Computed properties of Ba6PtAs2 (C2/m)

The starting structure is a calculated one from the Alexandria database (agm005756153).

The geometry is from PBEsol (our DFT code, 420 eV cutoff) under symmetry constraints. Single-point runs followed with the hybrid HSE06 (VASP) and r2SCAN (VASP). Values from the machine-learned potential PET-MAD-S 1.6 follow a separate relaxation.

Computing times, on virtual CPUs of a shared AMD EPYC server
Method | k-points | One run
PBEsol (our DFT code) | 8×4×4 | 1.8 min on 1 CPU
r2SCAN (VASP) | 8×4×4 | not given
rMS-RPBEl (VASP) | 8×4×4 | not given
HSE06 (VASP) | 8×4×4 | not given
PET-MAD-S 1.6 | n/a | under 1 s on 1 CPU
One run is the wall time to compute the 9-atom cell from scratch, at fixed geometry with those k-points, plus any analysis of its bands, orbitals and charges, which differs between methods. HSE06 (VASP) takes its exact exchange from every second k-point along each axis.

HSE06 tends to make a metal's bands too wide and its moments too large, so a GGA is often nearer to measurement. The density of states is a broadened average over interpolated bands, and can be 20% or more from the value at the Fermi level itself.

The crystal is monoclinic (C2/m). Its primitive cell in extended XYZ format, in Å:
9
Lattice="0 4.6215 0 2.2709 0 -9.148 -10.2097 -2.3107 0.0212" pbc="T T T"
As -2.637 2.311 -3.086
As -5.302 0 -6.041
Ba -5.005 2.311 -8.233
Ba -2.934 0 -0.893
Ba -5.727 2.311 -3.889
Ba -2.212 0 -5.238
Ba 0.389 2.311 -2.092
Ba -8.328 0 -7.035
Pt 0 0 0

At 0 K, PBEsol finds no imaginary vibration at the zone centre.

Formation energy (eV/atom): PBEsol gives −0.760, PET-MAD-S 1.6 gives −0.993
Volume per atom (Å³): PBEsol gives 47.94, PET-MAD-S 1.6 gives 48.26
Bulk modulus (GPa): PBEsol gives 13, PET-MAD-S 1.6 gives 18
Density of states at E_F (states/eV per atom): PBEsol gives 0.66, HSE06 gives 0.43, r2SCAN gives 0.57
Shear modulus (GPa): PBEsol gives 5, PET-MAD-S 1.6 gives 10
Debye temperature from elasticity (K): PBEsol gives 101, PET-MAD-S 1.6 gives 133

It has no band gap in PBEsol. It has none in HSE06 either. Local-orbital WC in the program SIESTA has no result, as its relaxation didn't settle in 14 steps.